Relaxed structures: La2Ir4CuGa3

One point defect at a time was put into La2Ir4CuGa3: La-on-Ga antisite (4-fold site); Ga-on-Ir antisite (site 1 of 3); Ir vacancy (site 2 of 3). The perfect cell has 30 atoms. Its lattice was held, and the atoms relaxed.

La2Ir4CuGa3 (P-4m2), relaxed in r2SCAN:
{"group": "P-4m2", "cell": {"a": 4.243, "c": 10.328}, "sites": [["Cu", "1c", 0.5, 0.5, 0.5], ["Ga", "1d", 0, 0, 0.5], ["Ga", "2g", 0, 0.5, 0.1252], ["Ir", "1a", 0, 0, 0], ["Ir", "1b", 0.5, 0.5, 0], ["Ir", "2g", 0, 0.5, 0.3655], ["La", "2g", 0, 0.5, 0.7511]]}

La2Ir4CuGa3 (P-4m2), relaxed in PBEsol:
{"group": "P-4m2", "cell": {"a": 4.188, "c": 10.372}, "sites": [["Cu", "1c", 0.5, 0.5, 0.5], ["Ga", "1d", 0, 0, 0.5], ["Ga", "2g", 0, 0.5, 0.127], ["Ir", "1a", 0, 0, 0], ["Ir", "1b", 0.5, 0.5, 0], ["Ir", "2g", 0, 0.5, 0.3644], ["La", "2g", 0, 0.5, 0.7504]]}

La2Ir4CuGa3 (P-4m2), relaxed in r2SCAN+D3(BJ)-ATM:
{"group": "P-4m2", "cell": {"a": 4.231, "c": 10.298}, "sites": [["Cu", "1c", 0.5, 0.5, 0.5], ["Ga", "1d", 0, 0, 0.5], ["Ga", "2g", 0, 0.5, 0.1253], ["Ir", "1a", 0, 0, 0], ["Ir", "1b", 0.5, 0.5, 0], ["Ir", "2g", 0, 0.5, 0.3655], ["La", "2g", 0, 0.5, 0.7511]]}

A neutral La-on-Ga antisite (4-fold site) in La2Ir4CuGa3 (P-4m2), 30-atom cell, relaxed in r2SCAN:
{"group": "C222", "cell": {"a": 6.001, "b": 18.002, "c": 10.328}, "sites": [["Cu", "2c", 0, 0.5, 0.5], ["Cu", "4h", 0, 0.1713, 0.5], ["Ga", "4h", 0, 0.3272, 0.5], ["Ga", "4k", 0.25, 0.25, 0.124], ["Ga", "8l", 0.2467, 0.083, 0.8778], ["Ir", "2a", 0, 0, 0], ["Ir", "2b", 0, 0.5, 0], ["Ir", "4g", 0, 0.1678, 0], ["Ir", "4g", 0, 0.333, 0], ["Ir", "4k", 0.25, 0.25, 0.3614], ["Ir", "8l", 0.2298, 0.4085, 0.6402], ["La", "2d", 0, 0, 0.5], ["La", "4k", 0.25, 0.25, 0.7567], ["La", "8l", 0.2406, 0.413, 0.2375]]}

A neutral La-on-Ga antisite (4-fold site) in La2Ir4CuGa3 (P-4m2), 30-atom cell, relaxed in PBEsol:
{"group": "C222", "cell": {"a": 5.923, "b": 17.77, "c": 10.372}, "sites": [["Cu", "2c", 0, 0.5, 0.5], ["Cu", "4h", 0, 0.1708, 0.5], ["Ga", "4h", 0, 0.3278, 0.5], ["Ga", "4k", 0.25, 0.25, 0.1265], ["Ga", "8l", 0.2468, 0.0832, 0.8764], ["Ir", "2a", 0, 0, 0], ["Ir", "2b", 0, 0.5, 0], ["Ir", "4g", 0, 0.1682, 0], ["Ir", "4g", 0, 0.3327, 0], ["Ir", "4k", 0.25, 0.25, 0.3608], ["Ir", "8l", 0.2301, 0.4087, 0.6417], ["La", "2d", 0, 0, 0.5], ["La", "4k", 0.25, 0.25, 0.7549], ["La", "8l", 0.2415, 0.4136, 0.2385]]}

A neutral La-on-Ga antisite (4-fold site) in La2Ir4CuGa3 (P-4m2), 30-atom cell, relaxed in r2SCAN+D3(BJ)-ATM:
{"group": "C222", "cell": {"a": 5.984, "b": 17.952, "c": 10.298}, "sites": [["Cu", "2c", 0, 0.5, 0.5], ["Cu", "4h", 0, 0.1713, 0.5], ["Ga", "4h", 0, 0.3272, 0.5], ["Ga", "4k", 0.25, 0.25, 0.1242], ["Ga", "8l", 0.2469, 0.0829, 0.8775], ["Ir", "2a", 0, 0, 0], ["Ir", "2b", 0, 0.5, 0], ["Ir", "4g", 0, 0.1677, 0], ["Ir", "4g", 0, 0.333, 0], ["Ir", "4k", 0.25, 0.25, 0.3612], ["Ir", "8l", 0.2303, 0.4084, 0.64], ["La", "2d", 0, 0, 0.5], ["La", "4k", 0.25, 0.25, 0.7564], ["La", "8l", 0.2408, 0.4131, 0.2382]]}

A neutral Ga-on-Ir antisite (site 1 of 3) in La2Ir4CuGa3 (P-4m2), 30-atom cell, relaxed in r2SCAN:
{"group": "C222", "cell": {"a": 6.001, "b": 18.002, "c": 10.328}, "sites": [["Cu", "2c", 0, 0.5, 0.5], ["Cu", "4h", 0, 0.1714, 0.5], ["Ga", "2a", 0, 0, 0], ["Ga", "2d", 0, 0, 0.5], ["Ga", "4h", 0, 0.3291, 0.5], ["Ga", "4k", 0.25, 0.25, 0.1176], ["Ga", "8l", 0.2431, 0.4176, 0.8656], ["Ir", "2b", 0, 0.5, 0], ["Ir", "4g", 0, 0.1612, 0], ["Ir", "4g", 0, 0.3374, 0], ["Ir", "4k", 0.25, 0.25, 0.3588], ["Ir", "8l", 0.2494, 0.0853, 0.6281], ["La", "4k", 0.25, 0.25, 0.7559], ["La", "8l", 0.2477, 0.0857, 0.2565]]}

A neutral Ga-on-Ir antisite (site 1 of 3) in La2Ir4CuGa3 (P-4m2), 30-atom cell, relaxed in PBEsol:
{"group": "C222", "cell": {"a": 5.923, "b": 17.77, "c": 10.372}, "sites": [["Cu", "2c", 0, 0.5, 0.5], ["Cu", "4h", 0, 0.1726, 0.5], ["Ga", "2a", 0, 0, 0], ["Ga", "2d", 0, 0, 0.5], ["Ga", "4h", 0, 0.3276, 0.5], ["Ga", "4k", 0.25, 0.25, 0.1164], ["Ga", "8l", 0.2423, 0.4182, 0.8624], ["Ir", "2b", 0, 0.5, 0], ["Ir", "4g", 0, 0.1593, 0], ["Ir", "4g", 0, 0.3386, 0], ["Ir", "4k", 0.25, 0.25, 0.3551], ["Ir", "8l", 0.2495, 0.0859, 0.628], ["La", "4k", 0.25, 0.25, 0.7568], ["La", "8l", 0.2478, 0.0862, 0.2591]]}

A neutral Ga-on-Ir antisite (site 1 of 3) in La2Ir4CuGa3 (P-4m2), 30-atom cell, relaxed in r2SCAN+D3(BJ)-ATM:
{"group": "C222", "cell": {"a": 5.984, "b": 17.952, "c": 10.298}, "sites": [["Cu", "2c", 0, 0.5, 0.5], ["Cu", "4h", 0, 0.1712, 0.5], ["Ga", "2a", 0, 0, 0], ["Ga", "2d", 0, 0, 0.5], ["Ga", "4h", 0, 0.3292, 0.5], ["Ga", "4k", 0.25, 0.25, 0.1182], ["Ga", "8l", 0.2435, 0.4176, 0.8657], ["Ir", "2b", 0, 0.5, 0], ["Ir", "4g", 0, 0.1614, 0], ["Ir", "4g", 0, 0.3372, 0], ["Ir", "4k", 0.25, 0.25, 0.3591], ["Ir", "8l", 0.2494, 0.0851, 0.6283], ["La", "4k", 0.25, 0.25, 0.7557], ["La", "8l", 0.2479, 0.0856, 0.2564]]}

A neutral Ir vacancy (site 2 of 3) in La2Ir4CuGa3 (P-4m2), 30-atom cell, relaxed in r2SCAN:
{"group": "C222", "cell": {"a": 6.001, "b": 18.002, "c": 10.328}, "sites": [["Cu", "2c", 0, 0.5, 0.5], ["Cu", "4h", 0, 0.16, 0.5], ["Ga", "2d", 0, 0, 0.5], ["Ga", "4h", 0, 0.3382, 0.5], ["Ga", "4k", 0.25, 0.25, 0.1325], ["Ga", "8l", 0.2353, 0.4173, 0.8863], ["Ir", "2a", 0, 0, 0], ["Ir", "4g", 0, 0.1668, 0], ["Ir", "4g", 0, 0.3281, 0], ["Ir", "4k", 0.25, 0.25, 0.3732], ["Ir", "8l", 0.2457, 0.4199, 0.6437], ["La", "4k", 0.25, 0.25, 0.7433], ["La", "8l", 0.2392, 0.0843, 0.2481]]}

A neutral Ir vacancy (site 2 of 3) in La2Ir4CuGa3 (P-4m2), 30-atom cell, relaxed in PBEsol:
{"group": "C222", "cell": {"a": 5.923, "b": 17.77, "c": 10.372}, "sites": [["Cu", "2c", 0, 0.5, 0.5], ["Cu", "4h", 0, 0.1587, 0.5], ["Ga", "2d", 0, 0, 0.5], ["Ga", "4h", 0, 0.3391, 0.5], ["Ga", "4k", 0.25, 0.25, 0.1359], ["Ga", "8l", 0.2297, 0.4184, 0.8867], ["Ir", "2a", 0, 0, 0], ["Ir", "4g", 0, 0.1663, 0], ["Ir", "4g", 0, 0.3267, 0], ["Ir", "4k", 0.25, 0.25, 0.3739], ["Ir", "8l", 0.2448, 0.4204, 0.6462], ["La", "4k", 0.25, 0.25, 0.7419], ["La", "8l", 0.2356, 0.0846, 0.2489]]}

A neutral Ir vacancy (site 2 of 3) in La2Ir4CuGa3 (P-4m2), 30-atom cell, relaxed in r2SCAN+D3(BJ)-ATM:
{"group": "C222", "cell": {"a": 5.984, "b": 17.952, "c": 10.298}, "sites": [["Cu", "2c", 0, 0.5, 0.5], ["Cu", "4h", 0, 0.1597, 0.5], ["Ga", "2d", 0, 0, 0.5], ["Ga", "4h", 0, 0.3384, 0.5], ["Ga", "4k", 0.25, 0.25, 0.133], ["Ga", "8l", 0.234, 0.4176, 0.8867], ["Ir", "2a", 0, 0, 0], ["Ir", "4g", 0, 0.1668, 0], ["Ir", "4g", 0, 0.328, 0], ["Ir", "4k", 0.25, 0.25, 0.3736], ["Ir", "8l", 0.2456, 0.42, 0.6442], ["La", "4k", 0.25, 0.25, 0.7433], ["La", "8l", 0.2386, 0.0843, 0.2478]]}
